Relaxed structures: PtZnSb3

In PtZnSb3, every Zn atom was replaced by Li, Cd or Hg. Each began in the structure of PtZnSb3, and the atoms and the lattice relaxed within its symmetry.

PtLiSb3 (I4mm), held on the lattice of PtZnSb3, relaxed in PBE+D3(BJ) (doubtful):
{"group": "I4mm", "cell": {"a": 3.594, "c": 16.523}, "sites": [["Li", "2a", 0, 0, 0.7891], ["Pt", "2a", 0, 0, 0.2028], ["Sb", "2a", 0, 0, 0.0122], ["Sb", "2a", 0, 0, 0.3686], ["Sb", "2a", 0, 0, 0.6273]]}
